Relaxed structures: In2Al5P3Sb4

The amount of S in In2Al5P3Sb4 was varied, by putting it in place of one P atom (next to 1 Al and 3 In) in cells of 42 and 28 atoms. In each cell the atoms and the lattice relaxed.

In2Al5P3Sb4 (R3m), relaxed in SG4 (VASP):
{"group": "R3m", "cell": {"a": 4.21, "c": 72.57}, "sites": [["Al", "3a", 0, 0, 0.1478], ["Al", "3a", 0, 0, 0.4312], ["Al", "3a", 0, 0, 0.7146], ["Al", "3a", 0, 0, 0.8555], ["Al", "3a", 0, 0, 0.9979], ["In", "3a", 0, 0, 0.288], ["In", "3a", 0, 0, 0.5658], ["P", "3a", 0, 0, 0.1804], ["P", "3a", 0, 0, 0.323], ["P", "3a", 0, 0, 0.888], ["Sb", "3a", 0, 0, 0.0346], ["Sb", "3a", 0, 0, 0.4677], ["Sb", "3a", 0, 0, 0.6044], ["Sb", "3a", 0, 0, 0.7512]]}

In2Al5P3Sb4 (R3m), relaxed in r2SCAN+D3(BJ) (our DFT code):
{"group": "R3m", "cell": {"a": 4.212, "c": 72.592}, "sites": [["Al", "3a", 0, 0, 0.1475], ["Al", "3a", 0, 0, 0.431], ["Al", "3a", 0, 0, 0.7147], ["Al", "3a", 0, 0, 0.8556], ["Al", "3a", 0, 0, 0.9983], ["In", "3a", 0, 0, 0.2878], ["In", "3a", 0, 0, 0.5661], ["P", "3a", 0, 0, 0.1801], ["P", "3a", 0, 0, 0.3229], ["P", "3a", 0, 0, 0.888], ["Sb", "3a", 0, 0, 0.0348], ["Sb", "3a", 0, 0, 0.4675], ["Sb", "3a", 0, 0, 0.6046], ["Sb", "3a", 0, 0, 0.7512]]}

In2Al5P3Sb4 (R3m), relaxed in HSE06 (our DFT code):
{"group": "R3m", "cell": {"a": 4.229, "c": 72.83}, "sites": [["Al", "3a", 0, 0, 0.0017], ["Al", "3a", 0, 0, 0.1443], ["Al", "3a", 0, 0, 0.2853], ["Al", "3a", 0, 0, 0.569], ["Al", "3a", 0, 0, 0.8526], ["In", "3a", 0, 0, 0.4339], ["In", "3a", 0, 0, 0.7123], ["P", "3a", 0, 0, 0.1119], ["P", "3a", 0, 0, 0.6772], ["P", "3a", 0, 0, 0.82], ["Sb", "3a", 0, 0, 0.2488], ["Sb", "3a", 0, 0, 0.3953], ["Sb", "3a", 0, 0, 0.5325], ["Sb", "3a", 0, 0, 0.9651]]}

S substituting for P (next to 1 Al and 3 In) in In2Al5P3Sb4 (R3m), 11.1% S, relaxed in r2SCAN (our DFT code):
42
Lattice="-6.3783 -3.6837 -0.0009 -6.3772 3.6819 -0.0018 2.1204 -1.2242 -24.225" pbc="T T T"
Sb -6.381 -1.227 -21.696
Sb -2.129 -1.227 -21.691
Sb -4.254 2.457 -21.692
Al -8.507 0 -20.742
Al -4.256 0.001 -20.744
Al -0.004 0.003 -20.743
Sb -8.507 0.001 -18.073
Sb -4.256 0.001 -18.077
Sb -0.004 0.002 -18.076
Al -4.258 -2.453 -17.126
Al -6.38 1.23 -17.127
Al -2.13 1.228 -17.126
Sb -4.261 -2.451 -14.46
Sb -6.376 1.232 -14.461
Sb -2.129 1.223 -14.46
Al -10.625 -1.222 -13.505
Al -6.391 -1.221 -13.503
Al -2.13 -1.236 -13.503
P -10.624 -1.222 -11.124
P -6.392 -1.221 -11.121
P -2.13 -1.236 -11.122
Al -8.51 0.002 -10.522
Al -4.255 0.001 -10.537
Al -0.003 0.002 -10.536
S -8.513 0.004 -8.158
P -4.254 0.002 -8.168
P -0.004 0 -8.167
In -4.342 -2.404 -7.295
In -2.13 1.138 -7.295
In -6.302 1.275 -7.296
Sb -4.23 -2.469 -4.508
Sb -8.502 -2.436 -4.507
Sb -6.395 1.215 -4.507
In -6.358 -1.24 -3.305
In -2.124 -1.209 -3.302
In -4.267 2.443 -3.303
P -6.373 -1.231 -0.757
P -2.124 -1.226 -0.755
P -4.252 2.452 -0.756
Al -8.502 -0.002 -0.147
Al -4.25 -0.002 -0.139
Al 0.002 -0.001 -0.138

S substituting for P (next to 1 Al and 3 In) in In2Al5P3Sb4 (R3m), 11.1% S, relaxed in PBEsol (our DFT code):
42
Lattice="-6.3537 -3.67 -0.0013 -6.3523 3.6675 -0.0027 2.1097 -1.218 -24.1208" pbc="T T T"
Sb -10.592 -1.222 -21.613
Sb -6.358 -1.221 -21.617
Sb -2.122 -1.222 -21.61
Al -6.359 -3.666 -20.661
Al -8.475 0.001 -20.658
Al -4.241 0.002 -20.661
Sb -8.476 0.001 -17.998
Sb -4.241 0.002 -18.003
Sb -0.005 0.003 -18.001
Al -4.244 -2.442 -17.048
Al -6.357 1.226 -17.05
Al -2.123 1.224 -17.048
Sb -4.248 -2.44 -14.39
Sb -6.351 1.228 -14.393
Sb -2.122 1.218 -14.391
Al -10.583 -1.216 -13.435
Al -6.37 -1.214 -13.432
Al -2.123 -1.232 -13.433
P -10.585 -1.217 -11.059
P -6.369 -1.215 -11.055
P -2.123 -1.23 -11.056
Al -8.479 0.003 -10.476
Al -4.239 0.001 -10.497
Al -0.004 0.002 -10.496
S -8.484 0.006 -8.11
P -4.238 0.004 -8.131
P -0.005 0 -8.129
In -4.324 -2.396 -7.267
In -2.123 1.14 -7.267
In -6.285 1.268 -7.269
Sb -4.21 -2.461 -4.492
Sb -8.469 -2.425 -4.492
Sb -6.371 1.208 -4.492
In -6.33 -1.237 -3.294
In -2.115 -1.201 -3.29
In -4.253 2.432 -3.291
P -6.348 -1.227 -0.758
P -2.115 -1.222 -0.754
P -4.235 2.442 -0.755
Al -6.351 -3.67 -0.156
Al -8.469 -0.003 -0.165
Al -4.234 -0.003 -0.156

S substituting for P (next to 1 Al and 3 In) in In2Al5P3Sb4 (R3m), 11.1% S, relaxed in SG4 (VASP):
42
Lattice="-6.341 -3.6603 -0.0011 -6.3416 3.6613 -0.0022 2.1075 -1.2168 -24.067" pbc="T T T"
Sb -10.572 -1.216 -21.573
Sb -6.346 -1.217 -21.579
Sb -2.118 -1.219 -21.571
Al -6.345 -3.656 -20.615
Al -8.458 0.003 -20.61
Al -4.233 0.002 -20.615
Sb -6.346 -3.657 -17.961
Sb -8.46 0.004 -17.954
Sb -4.233 0.003 -17.961
Al -4.234 -2.436 -16.999
Al -6.344 1.225 -17.001
Al -2.119 1.221 -17
Sb -4.24 -2.433 -14.344
Sb -6.337 1.228 -14.347
Sb -2.118 1.213 -14.346
Al -10.559 -1.209 -13.382
Al -6.359 -1.209 -13.38
Al -2.118 -1.233 -13.38
P -10.565 -1.213 -11.014
P -6.353 -1.213 -11.012
P -2.117 -1.226 -11.012
Al -8.461 0.004 -10.465
Al -4.229 0.001 -10.481
Al -0.002 0.001 -10.48
S -8.464 0.006 -8.099
P -4.23 0.004 -8.12
P -0.005 0 -8.119
In -4.311 -2.392 -7.267
In -2.117 1.137 -7.266
In -6.271 1.265 -7.267
Sb -4.202 -2.455 -4.493
Sb -8.454 -2.414 -4.492
Sb -6.364 1.207 -4.492
In -6.317 -1.233 -3.285
In -2.113 -1.195 -3.282
In -4.248 2.428 -3.283
P -6.337 -1.222 -0.755
P -2.112 -1.218 -0.752
P -4.229 2.438 -0.753
Al -6.339 -3.66 -0.168
Al -8.454 0 -0.179
Al -4.226 -0.001 -0.168

S substituting for P (next to 1 Al and 3 In) in In2Al5P3Sb4 (R3m), 11.1% S, relaxed in r2SCAN+D3(BJ) (our DFT code):
42
Lattice="-6.3468 -3.6648 -0.0008 -6.3464 3.6641 -0.0016 2.1107 -1.2186 -24.103" pbc="T T T"
Sb -6.35 -1.22 -21.59
Sb -2.119 -1.221 -21.584
Sb -4.233 2.445 -21.585
Al -6.35 -3.662 -20.64
Al -8.465 0.001 -20.637
Al -4.235 0.001 -20.64
Sb -8.466 0.002 -17.982
Sb -4.235 0.002 -17.986
Sb -0.004 0.002 -17.986
Al -4.237 -2.44 -17.037
Al -6.349 1.224 -17.038
Al -2.119 1.222 -17.038
Sb -4.24 -2.438 -14.385
Sb -6.344 1.226 -14.386
Sb -2.119 1.217 -14.385
Al -10.572 -1.215 -13.432
Al -6.36 -1.214 -13.43
Al -2.119 -1.23 -13.43
P -10.572 -1.215 -11.06
P -6.359 -1.215 -11.058
P -2.119 -1.229 -11.059
Al -8.467 0.002 -10.473
Al -4.233 0.001 -10.487
Al -0.002 0.001 -10.487
S -8.47 0.004 -8.115
P -4.233 0.003 -8.127
P -0.003 0 -8.127
In -4.317 -2.394 -7.263
In -2.119 1.134 -7.262
In -6.273 1.267 -7.263
Sb -4.208 -2.456 -4.49
Sb -8.461 -2.421 -4.489
Sb -6.365 1.209 -4.489
In -6.326 -1.234 -3.287
In -2.114 -1.201 -3.284
In -4.248 2.431 -3.285
P -6.343 -1.224 -0.751
P -2.114 -1.22 -0.748
P -4.231 2.44 -0.749
Al -8.461 -0.001 -0.15
Al -4.23 -0.002 -0.142
Al 0.002 0 -0.141

S substituting for P (next to 1 Al and 3 In) in In2Al5P3Sb4 (R3m), 11.1% S, relaxed in HSE06 (our DFT code):
42
Lattice="-6.3674 -3.676 0 -6.3676 3.6763 0 2.1224 -1.2254 -24.1776" pbc="T T T"
Sb -10.612 -1.225 -21.642
Sb -6.368 -1.225 -21.645
Sb -2.122 -1.226 -21.642
Al -8.489 0 -20.688
Al -4.245 0 -20.693
Al 0 0.001 -20.693
Sb -8.49 0 -18.026
Sb -4.245 0 -18.032
Sb 0 0 -18.032
Al -4.247 -2.45 -17.08
Al -6.366 1.227 -17.08
Al -2.123 1.223 -17.08
Sb -4.251 -2.447 -14.421
Sb -6.362 1.229 -14.421
Sb -2.123 1.219 -14.421
Al -10.604 -1.22 -13.467
Al -6.376 -1.22 -13.467
Al -2.123 -1.235 -13.467
P -10.602 -1.219 -11.09
P -6.378 -1.219 -11.091
P -2.123 -1.238 -11.09
Al -8.49 0 -10.513
Al -4.245 0 -10.526
Al 0 0 -10.526
P -4.245 0 -8.156
P 0 0 -8.156
S -8.49 0 -8.148
In -4.316 -2.409 -7.3
In -2.123 1.143 -7.301
In -6.296 1.267 -7.301
Sb -4.225 -2.462 -4.507
Sb -8.49 -2.428 -4.508
Sb -6.387 1.214 -4.508
In -6.35 -1.235 -3.31
In -2.122 -1.205 -3.31
In -4.262 2.441 -3.31
P -6.366 -1.226 -0.762
P -2.122 -1.223 -0.762
P -4.247 2.45 -0.762
Al -8.49 0 -0.136
Al -4.245 0 -0.13
Al 0.001 0 -0.13

S substituting for P (next to 1 Al and 3 In) in In2Al5P3Sb4 (R3m), 11.1% S, relaxed in LDA (CP2K):
42
Lattice="-6.3051 -3.6407 -0.0011 -6.3047 3.64 -0.0021 2.0954 -1.2098 -23.9143" pbc="T T T"
Sb -6.309 -1.211 -21.42
Sb -2.106 -1.212 -21.414
Sb -4.206 2.429 -21.415
Al -6.309 -3.637 -20.481
Al -8.41 0.001 -20.478
Al -4.208 0.002 -20.481
Sb -8.411 0.002 -17.842
Sb -4.208 0.002 -17.846
Sb -0.005 0.003 -17.845
Al -4.21 -2.423 -16.909
Al -6.308 1.217 -16.91
Al -2.107 1.214 -16.909
Sb -4.214 -2.421 -14.274
Sb -6.303 1.219 -14.276
Sb -2.106 1.209 -14.275
Al -10.502 -1.206 -13.336
Al -6.32 -1.205 -13.333
Al -2.106 -1.223 -13.333
P -10.504 -1.207 -10.975
P -6.318 -1.206 -10.972
P -2.106 -1.221 -10.973
Al -8.413 0.003 -10.39
Al -4.206 0.001 -10.408
Al -0.003 0.002 -10.407
P -4.206 0.004 -8.06
P -0.004 0 -8.059
S -8.416 0.005 -8.04
In -4.285 -2.38 -7.2
In -2.106 1.134 -7.2
In -6.238 1.256 -7.201
Sb -8.406 -2.405 -4.446
Sb -4.18 -2.441 -4.447
Sb -6.324 1.201 -4.446
In -6.284 -1.226 -3.265
In -2.1 -1.192 -3.262
In -4.221 2.415 -3.263
P -6.3 -1.217 -0.743
P -2.1 -1.212 -0.741
P -4.204 2.424 -0.742
Al -8.405 -0.001 -0.151
Al -6.303 -3.641 -0.142
Al -4.202 -0.002 -0.142

S substituting for P (next to 1 Al and 3 In) in In2Al5P3Sb4 (R3m), 16.7% S, relaxed in r2SCAN (our DFT code):
28
Lattice="-4.2645 0.0087 0.0028 -2.1247 -3.6802 0 -0.0363 2.4744 48.4322" pbc="T T T"
Sb -4.261 0.007 2.553
Al -4.253 -2.452 3.492
Sb -4.253 -2.451 6.159
Al -2.119 -1.23 7.1
Sb -2.117 -1.231 9.765
Al -4.247 -0.002 10.712
P -4.245 -0.003 13.092
Al -4.237 -2.461 13.64
S -4.243 -2.457 15.968
In -2.082 -1.251 16.849
Sb -2.185 -1.192 19.685
In -4.316 0.038 20.904
P -4.31 0.035 23.472
Al -4.303 -2.422 24.106
Sb -2.177 1.257 26.773
Al -2.167 -1.202 27.716
Sb -2.166 -1.203 30.38
Al -4.296 0.027 31.325
Sb -4.297 0.027 33.986
Al -2.163 1.249 34.939
P -2.163 1.249 37.315
Al -2.158 -1.208 37.959
P -2.156 -1.209 40.319
In -4.287 0.022 41.136
Sb -4.296 0.027 43.947
In -2.161 1.248 45.125
P -2.165 1.25 47.687
Al -2.16 -1.207 48.311

S substituting for P (next to 1 Al and 3 In) in In2Al5P3Sb4 (R3m), 16.7% S, relaxed in PBEsol (our DFT code):
28
Lattice="-4.2567 0.0136 -0.0005 -2.1166 -3.666 0 -0.0019 2.4451 48.0689" pbc="T T T"
Sb -4.247 0.008 2.553
Al -4.233 -2.444 3.494
Sb -4.234 -2.444 6.151
Al -2.104 -1.229 7.092
Sb -2.101 -1.231 9.747
Al -4.226 -0.004 10.685
P -4.228 -0.003 13.058
Al -4.211 -2.457 13.549
S -4.233 -2.444 15.889
In -2.077 -1.245 16.695
Sb -2.16 -1.197 19.502
In -4.286 0.03 20.704
P -4.282 0.028 23.251
Al -4.272 -2.421 23.856
Sb -2.155 1.244 26.519
Al -2.142 -1.207 27.461
Sb -2.142 -1.207 30.118
Al -4.268 0.02 31.059
Sb -4.268 0.02 33.713
Al -2.138 1.235 34.664
P -2.138 1.234 37.037
Al -2.127 -1.216 37.653
P -2.124 -1.218 40.015
In -4.252 0.011 40.809
Sb -4.249 0.009 43.615
In -2.11 1.218 44.809
P -2.126 1.227 47.353
Al -6.372 -1.209 47.959

S substituting for P (next to 1 Al and 3 In) in In2Al5P3Sb4 (R3m), 16.7% S, relaxed in SG4 (VASP):
28
Lattice="-4.2511 0.0146 -0.0024 -2.1129 -3.6597 0 0.0191 2.4288 47.8916" pbc="T T T"
Sb -4.227 0.001 2.557
Al -4.212 -2.448 3.506
Sb -4.211 -2.449 6.158
Al -2.083 -1.237 7.104
Sb -2.082 -1.238 9.755
Al -4.204 -0.012 10.693
P -4.21 -0.009 13.053
Al -4.19 -2.46 13.484
S -4.219 -2.444 15.825
In -2.073 -1.243 16.588
Sb -2.146 -1.201 19.391
In -4.272 0.027 20.597
P -4.274 0.028 23.139
Al -4.264 -2.418 23.726
Sb -2.152 1.242 26.388
Al -2.138 -1.206 27.336
Sb -2.139 -1.205 29.99
Al -4.262 0.021 30.933
Sb -4.26 0.019 33.586
Al -2.132 1.231 34.542
P -2.128 1.229 36.909
Al -2.116 -1.218 37.5
P -2.111 -1.221 39.859
In -4.236 0.006 40.642
Sb -4.215 -0.006 43.451
In -2.074 1.198 44.662
P -2.094 1.209 47.2
Al -4.22 2.437 47.79

S substituting for P (next to 1 Al and 3 In) in In2Al5P3Sb4 (R3m), 16.7% S, relaxed in r2SCAN+D3(BJ) (our DFT code):
28
Lattice="-4.2454 0.0086 0.0018 -2.1152 -3.6636 0 -0.0253 2.457 48.133" pbc="T T T"
Sb -4.232 0.001 2.552
Al -4.223 -2.447 3.49
Sb -4.221 -2.448 6.142
Al -2.096 -1.232 7.08
Sb -2.093 -1.234 9.731
Al -4.213 -0.01 10.672
P -4.213 -0.01 13.041
Al -4.204 -2.458 13.558
S -4.217 -2.45 15.887
In -2.07 -1.247 16.72
Sb -2.176 -1.186 19.532
In -4.297 0.039 20.747
P -4.293 0.036 23.304
Al -4.287 -2.41 23.929
Sb -2.171 1.254 26.583
Al -2.162 -1.194 27.524
Sb -2.16 -1.195 30.174
Al -4.281 0.029 31.116
Sb -4.279 0.028 33.764
Al -2.155 1.244 34.715
P -2.153 1.243 37.083
Al -2.146 -1.203 37.72
P -2.142 -1.206 40.071
In -4.263 0.019 40.883
Sb -4.263 0.019 43.679
In -2.138 1.234 44.858
P -2.138 1.234 47.409
Al -4.262 2.46 48.028

S substituting for P (next to 1 Al and 3 In) in In2Al5P3Sb4 (R3m), 16.7% S, relaxed in LDA (CP2K):
28
Lattice="-4.2235 0.0119 -0.0003 -2.1014 -3.6398 0 -0.004 2.4289 47.6483" pbc="T T T"
Sb -4.208 0.003 2.545
Al -4.196 -2.431 3.47
Sb -4.194 -2.432 6.104
Al -2.081 -1.225 7.029
Sb -2.079 -1.226 9.661
Al -4.188 -0.009 10.583
P -4.19 -0.008 12.938
Al -4.175 -2.443 13.436
S -4.199 -2.429 15.756
In -2.063 -1.235 16.547
Sb -2.146 -1.188 19.329
In -4.256 0.031 20.512
P -4.255 0.03 23.046
Al -4.247 -2.401 23.652
Sb -2.147 1.239 26.291
Al -2.135 -1.194 27.217
Sb -2.134 -1.194 29.851
Al -4.244 0.024 30.776
Sb -4.242 0.023 33.408
Al -2.129 1.229 34.342
P -2.126 1.228 36.7
Al -2.117 -1.204 37.323
P -2.113 -1.207 39.666
In -4.224 0.012 40.463
Sb -4.218 0.009 43.244
In -2.096 1.21 44.417
P -2.106 1.216 46.947
Al -4.219 2.436 47.555
